PbHg2MgS4 (I-4)

PbHg2MgS4 was built from CdHg2ZnTe4 (I-4; itself made from HgTe by substitution) by replacing Zn by Mg, then replacing Cd by Pb, then replacing Te by S.

How was it computed?
Structure relaxed by PBEsol in our DFT code. Also run on that structure: the hybrid HSE06 (VASP). Relaxed separately: the machine-learned potential PET-MAD-S 1.6.

Computing times, on virtual CPUs of a shared AMD EPYC server
Method | k-points | One run
PBEsol (our DFT code) | 6×6×6 | 47 s on 1 CPU
r2SCAN (our DFT code) | 6×6×6 | 43 s on 1 CPU
MVS (VASP) | 6×6×6 | not given
HSE06 (VASP) | 3×3×3 | not given
DD-RSH-CAM (our DFT code) | 3×3×3 | 56 s on 1 CPU
PET-MAD-S 1.6 | n/a | under 1 s on 1 CPU
One run is the wall time to compute the 8-atom cell from scratch, at fixed geometry with those k-points, plus any analysis of its bands, orbitals and charges, which differs between methods. One run of DD-RSH-CAM (our DFT code) leaves out the run for its permittivity.

Spin-orbit coupling is left out of the properties listed below, though the crystal holds Hg and Pb. The formation energy's elemental references include the S8 molecule.

Where are the atoms?
The crystal is tetragonal (I-4). Its primitive cell in POSCAR format:
PbHg2MgS4
1.0
-2.9799 2.9799 5.9974
2.9799 -2.9799 5.9974
2.9799 2.9799 -5.9974
Mg Pb S Hg
1 1 4 2
Direct
0.25 0.75 0.5
0.5 0.5 0
0.3605 0.3746 0.4608
0.1003 0.6395 0.0142
0.9138 0.8997 0.5392
0.6254 0.0862 0.9858
0 0 0
0.75 0.25 0.5

Mg has 4 S at 2.46 Å; Hg has 4 S at 2.55 to 2.56 Å; Pb has 4 S at 2.81 Å.

What is known of its stability?
At 0 K, PBEsol finds no imaginary vibration at the zone centre, though r2SCAN in our DFT code finds almost no stiffness against one strain.

What does the calculation predict?
Property | Method and value
Band gap (eV) | PBEsol gives 1.30, HSE06 gives 2.07
Formation energy (eV/atom) | PBEsol gives −0.507, PET-MAD-S 1.6 gives −0.616
Volume per atom (Å³) | PBEsol gives 26.63, PET-MAD-S 1.6 gives 27.34
Mean static permittivity | PBEsol gives 15.0
Bulk modulus (GPa) | PBEsol gives 52
Harmonic-mean electron mass (m_e) | PBEsol gives 1.227

In PBEsol the gap is indirect; the valence edge is mainly S p; the conduction edge is mainly S p and Hg s.